Relaxed structures: LaMnGa2

Biaxial strain was applied to LaMnGa2 in the (001) plane. Positive strain is tensile. Indices refer to the conventional cell of the ordered crystal (P4/mmm). The atoms and the rest of the lattice relaxed, so that the only stress is the imposed one.

LaMnGa2 (P4/mmm), spin-polarized, unstable to distortion according to a learned potential, relaxed in PBEsol (GPAW):
{"group": "P4/mmm", "cell": {"a": 3.281, "c": 7.013}, "sites": [["Ga", "2h", 0.5, 0.5, 0.3111], ["La", "1a", 0, 0, 0], ["Mn", "1b", 0, 0, 0.5]]}

LaMnGa2 (P4/mmm), -2.4% biaxial strain in the (001) plane, spin-polarized, relaxed in PBEsol (GPAW):
{"group": "P4/mmm", "cell": {"a": 3.203, "c": 7.224}, "sites": [["Ga", "2h", 0.5, 0.5, 0.3093], ["La", "1a", 0, 0, 0], ["Mn", "1b", 0, 0, 0.5]]}

LaMnGa2 (P4/mmm), -1.2% biaxial strain in the (001) plane, spin-polarized, relaxed in PBEsol (GPAW):
{"group": "P4/mmm", "cell": {"a": 3.242, "c": 7.096}, "sites": [["Ga", "2h", 0.5, 0.5, 0.3108], ["La", "1a", 0, 0, 0], ["Mn", "1b", 0, 0, 0.5]]}

LaMnGa2 (P4/mmm), +1.2% biaxial strain in the (001) plane, spin-polarized, relaxed in PBEsol (GPAW):
{"group": "P4/mmm", "cell": {"a": 3.321, "c": 6.955}, "sites": [["Ga", "2h", 0.5, 0.5, 0.3109], ["La", "1a", 0, 0, 0], ["Mn", "1b", 0, 0, 0.5]]}

LaMnGa2 (P4/mmm), +2.4% biaxial strain in the (001) plane, spin-polarized, relaxed in PBEsol (GPAW):
{"group": "P4/mmm", "cell": {"a": 3.36, "c": 6.902}, "sites": [["Ga", "2h", 0.5, 0.5, 0.3106], ["La", "1a", 0, 0, 0], ["Mn", "1b", 0, 0, 0.5]]}

LaMnGa2 (P4/mmm), +2.4% biaxial strain in the (001) plane, other dimensions held, spin-polarized, relaxed in PBEsol (GPAW):
{"group": "P4/mmm", "cell": {"a": 3.36, "c": 7.013}, "sites": [["Ga", "2h", 0.5, 0.5, 0.3107], ["La", "1a", 0, 0, 0], ["Mn", "1b", 0, 0, 0.5]]}
